Relaxed structures: ZnPtO3

In ZnPtO3 at 4 GPa, every Zn atom was replaced by Be, Ca, Fe or Hg. Each began in the structure of ZnPtO3, and the atoms and the lattice relaxed at 4 GPa within its symmetry.

ZnPtO3 (Cmcm), at 4 GPa, relaxed in PBE (Quantum ESPRESSO):
{"group": "Cmcm", "cell": {"a": 3.079, "b": 9.538, "c": 7.102}, "sites": [["O", "4c", 0, 0.0977, 0.75], ["O", "8f", 0, 0.364, 0.5487], ["Pt", "4a", 0, 0, 0], ["Zn", "4c", 0, 0.2612, 0.25]]}

ZnPtO3 (Cmcm), at 4 GPa, relaxed in revPBE (SIESTA):
{"group": "Cmcm", "cell": {"a": 3.095, "b": 9.6, "c": 7.148}, "sites": [["O", "4c", 0, 0.0965, 0.75], ["O", "8f", 0, 0.364, 0.5482], ["Pt", "4a", 0, 0, 0], ["Zn", "4c", 0, 0.2627, 0.25]]}

BePtO3 (Cmcm), at 4 GPa, relaxed in PBE (Quantum ESPRESSO):
{"group": "Cmcm", "cell": {"a": 3.141, "b": 9.503, "c": 7.852}, "sites": [["Be", "4c", 0, 0.3852, 0.25], ["O", "4c", 0, 0.0465, 0.75], ["O", "8f", 0, 0.3666, 0.039], ["Pt", "4a", 0, 0, 0]]}

CaPtO3 (Cmcm), at 4 GPa, relaxed in PBE (Quantum ESPRESSO):
{"group": "Cmcm", "cell": {"a": 3.157, "b": 9.87, "c": 7.367}, "sites": [["Ca", "4c", 0, 0.2495, 0.25], ["O", "4c", 0, 0.0845, 0.75], ["O", "8f", 0, 0.3709, 0.547], ["Pt", "4a", 0, 0, 0]]}

FePtO3 (Cmcm), at 4 GPa, spin-polarized, relaxed in PBE (Quantum ESPRESSO):
{"group": "Cmcm", "cell": {"a": 3.06, "b": 9.634, "c": 6.948}, "sites": [["Fe", "4c", 0, 0.2503, 0.25], ["O", "4c", 0, 0.1053, 0.75], ["O", "8f", 0, 0.3581, 0.5528], ["Pt", "4a", 0, 0, 0]]}

HgPtO3 (Cmcm), at 4 GPa, relaxed in PBE (Quantum ESPRESSO):
{"group": "Cmcm", "cell": {"a": 3.128, "b": 10.526, "c": 7.406}, "sites": [["Hg", "4c", 0, 0.2571, 0.25], ["O", "4c", 0, 0.072, 0.75], ["O", "8f", 0, 0.3782, 0.5408], ["Pt", "4a", 0, 0, 0]]}

HgPtO3 (Cmcm), at 4 GPa, relaxed in revPBE (SIESTA):
{"group": "Cmcm", "cell": {"a": 3.143, "b": 10.531, "c": 7.429}, "sites": [["Hg", "4c", 0, 0.2562, 0.25], ["O", "4c", 0, 0.0733, 0.75], ["O", "8f", 0, 0.3772, 0.5412], ["Pt", "4a", 0, 0, 0]]}
